Relaxed structures: Hf2V2C3N

In Hf2V2C3N, a fraction x of the Hf atoms was replaced by Zr. Every composition used one cell of 16 atoms with 4 of these sites, and the atoms and the lattice relaxed.

Hf2V2C3N (C2/m), relaxed in r2SCAN:
{"group": "C2/m", "cell": {"a": 5.442, "b": 3.138, "c": 10.026, "beta": 100.43}, "sites": [["C", "2d", 0, 0.5, 0.5], ["C", "4i", 0.2441, 0, 0.7321], ["Hf", "4i", 0.1189, 0.5, 0.857], ["N", "2a", 0, 0, 0], ["V", "4i", 0.1308, 0, 0.3919]]}

Hf2V2C3N (C2/m), relaxed in PBEsol:
{"group": "C2/m", "cell": {"a": 5.393, "b": 3.113, "c": 9.979, "beta": 100.4}, "sites": [["C", "2d", 0, 0.5, 0.5], ["C", "4i", 0.2433, 0, 0.73], ["Hf", "4i", 0.1194, 0.5, 0.8583], ["N", "2a", 0, 0, 0], ["V", "4i", 0.1302, 0, 0.3905]]}

Hf2V2C3N (C2/m), relaxed in HSE06:
{"group": "C2/m", "cell": {"a": 5.431, "b": 3.128, "c": 9.948, "beta": 100.49}, "sites": [["C", "2d", 0, 0.5, 0.5], ["C", "4i", 0.2435, 0, 0.73], ["Hf", "4i", 0.1185, 0.5, 0.8557], ["N", "2a", 0, 0, 0], ["V", "4i", 0.1316, 0, 0.3935]]}

Hf3ZrV4C6N2 (Pm), relaxed in PBEsol (doubtful: the cells may differ in a second way, such as a distortion that only some of them made, so their differences needn't come from the stated change):
{"group": "Pm", "cell": {"a": 5.392, "b": 3.114, "c": 10.018, "beta": 100.32}, "sites": [["C", "1a", 0.2454, 0, 0.7269], ["C", "1a", 0.5, 0, 0.4994], ["C", "1a", 0.756, 0, 0.2713], ["C", "1b", 0.257, 0.5, 0.2694], ["C", "1b", 0.7408, 0.5, 0.7299], ["C", "1b", 0.9996, 0.5, 0.4999], ["Hf", "1a", 0.379, 0, 0.1395], ["Hf", "1a", 0.6214, 0, 0.861], ["Hf", "1b", 0.8806, 0.5, 0.143], ["N", "1a", 0.9983, 0, 0.002], ["N", "1b", 0.5026, 0.5, 0.001], ["V", "1a", 0.1382, 0, 0.391], ["V", "1a", 0.8608, 0, 0.6087], ["V", "1b", 0.3796, 0.5, 0.6113], ["V", "1b", 0.6212, 0.5, 0.3886], ["Zr", "1b", 0.1193, 0.5, 0.857]]}

Hf3ZrV4C6N2 (Pm), relaxed in HSE06:
{"group": "Pm", "cell": {"a": 5.437, "b": 3.132, "c": 9.956, "beta": 100.49}, "sites": [["C", "1a", 0.2449, 0, 0.7283], ["C", "1a", 0.5, 0, 0.4994], ["C", "1a", 0.7565, 0, 0.2703], ["C", "1b", 0.2567, 0.5, 0.2701], ["C", "1b", 0.7413, 0.5, 0.7294], ["C", "1b", 0.9999, 0.5, 0.5], ["Hf", "1a", 0.3814, 0, 0.1443], ["Hf", "1a", 0.619, 0, 0.8564], ["Hf", "1b", 0.8816, 0.5, 0.1444], ["N", "1a", 0.9986, 0, 0.0015], ["N", "1b", 0.502, 0.5, 0.0008], ["V", "1a", 0.1313, 0, 0.3938], ["V", "1a", 0.8672, 0, 0.6063], ["V", "1b", 0.3697, 0.5, 0.6067], ["V", "1b", 0.632, 0.5, 0.3937], ["Zr", "1b", 0.118, 0.5, 0.8547]]}

HfZrV2C3N (P2/m), relaxed in PBEsol (doubtful: the cells may differ in a second way, such as a distortion that only some of them made, so their differences needn't come from the stated change):
{"group": "P2/m", "cell": {"a": 5.401, "b": 3.119, "c": 10.033, "beta": 100.32}, "sites": [["C", "1f", 0, 0.5, 0.5], ["C", "1g", 0.5, 0, 0.5], ["C", "2m", 0.2405, 0, 0.7298], ["C", "2n", 0.2543, 0.5, 0.2734], ["Hf", "2n", 0.1215, 0.5, 0.8611], ["N", "1a", 0, 0, 0], ["N", "1e", 0.5, 0.5, 0], ["V", "2m", 0.12, 0, 0.3885], ["V", "2n", 0.3605, 0.5, 0.6084], ["Zr", "2m", 0.3809, 0, 0.1434]]}

HfZrV2C3N (P2/m), relaxed in HSE06:
{"group": "P2/m", "cell": {"a": 5.441, "b": 3.135, "c": 9.968, "beta": 100.48}, "sites": [["C", "1f", 0, 0.5, 0.5], ["C", "1g", 0.5, 0, 0.5], ["C", "2m", 0.2413, 0, 0.7292], ["C", "2n", 0.2551, 0.5, 0.2721], ["Hf", "2n", 0.1194, 0.5, 0.8567], ["N", "1a", 0, 0, 0], ["N", "1e", 0.5, 0.5, 0], ["V", "2m", 0.13, 0, 0.393], ["V", "2n", 0.367, 0.5, 0.6063], ["Zr", "2m", 0.382, 0, 0.1453]]}

HfZr3V4C6N2 (Pm), relaxed in PBEsol (doubtful: the cells may differ in a second way, such as a distortion that only some of them made, so their differences needn't come from the stated change):
{"group": "Pm", "cell": {"a": 5.408, "b": 3.123, "c": 10.052, "beta": 100.31}, "sites": [["C", "1a", 0.2421, 0, 0.7276], ["C", "1a", 0.5001, 0, 0.4994], ["C", "1a", 0.7594, 0, 0.2705], ["C", "1b", 0.2545, 0.5, 0.2734], ["C", "1b", 0.7431, 0.5, 0.7257], ["C", "1b", 0.9997, 0.5, 0.4998], ["Hf", "1b", 0.8787, 0.5, 0.1393], ["N", "1a", 0.9983, 0, 0.0021], ["N", "1b", 0.5029, 0.5, 0.0011], ["V", "1a", 0.1204, 0, 0.3885], ["V", "1a", 0.8797, 0, 0.611], ["V", "1b", 0.3606, 0.5, 0.6086], ["V", "1b", 0.6391, 0.5, 0.3917], ["Zr", "1a", 0.3809, 0, 0.1434], ["Zr", "1a", 0.6194, 0, 0.857], ["Zr", "1b", 0.1212, 0.5, 0.8609]]}

HfZr3V4C6N2 (Pm), relaxed in HSE06 (doubtful: the cells may differ in a second way, such as a distortion that only some of them made, so their differences needn't come from the stated change):
{"group": "Pm", "cell": {"a": 5.421, "b": 3.131, "c": 10.04, "beta": 100.32}, "sites": [["C", "1a", 0.2417, 0, 0.7279], ["C", "1a", 0.5002, 0, 0.4995], ["C", "1a", 0.7594, 0, 0.2704], ["C", "1b", 0.2541, 0.5, 0.2734], ["C", "1b", 0.7441, 0.5, 0.726], ["C", "1b", 0.9998, 0.5, 0.4998], ["Hf", "1b", 0.878, 0.5, 0.1396], ["N", "1a", 0.9985, 0, 0.0017], ["N", "1b", 0.5025, 0.5, 0.001], ["V", "1a", 0.1179, 0, 0.3893], ["V", "1a", 0.8835, 0, 0.6099], ["V", "1b", 0.356, 0.5, 0.6067], ["V", "1b", 0.6423, 0.5, 0.3944], ["Zr", "1a", 0.3813, 0, 0.1457], ["Zr", "1a", 0.6191, 0, 0.8545], ["Zr", "1b", 0.1217, 0.5, 0.8601]]}

Zr2V2C3N (C2/m), relaxed in r2SCAN:
{"group": "C2/m", "cell": {"a": 5.476, "b": 3.16, "c": 10.096, "beta": 100.44}, "sites": [["C", "2d", 0, 0.5, 0.5], ["C", "4i", 0.2427, 0, 0.7282], ["N", "2a", 0, 0, 0], ["V", "4i", 0.1308, 0, 0.3922], ["Zr", "4i", 0.1188, 0.5, 0.8568]]}

Zr2V2C3N (C2/m), relaxed in PBEsol:
{"group": "C2/m", "cell": {"a": 5.418, "b": 3.129, "c": 10.056, "beta": 100.36}, "sites": [["C", "2d", 0, 0.5, 0.5], ["C", "4i", 0.2421, 0, 0.7264], ["N", "2a", 0, 0, 0], ["V", "4i", 0.1302, 0, 0.3906], ["Zr", "4i", 0.1195, 0.5, 0.8585]]}

Zr2V2C3N (C2/m), relaxed in HSE06:
{"group": "C2/m", "cell": {"a": 5.453, "b": 3.143, "c": 9.991, "beta": 100.51}, "sites": [["C", "2d", 0, 0.5, 0.5], ["C", "4i", 0.2425, 0, 0.7272], ["N", "2a", 0, 0, 0], ["V", "4i", 0.1315, 0, 0.3936], ["Zr", "4i", 0.1184, 0.5, 0.8556]]}
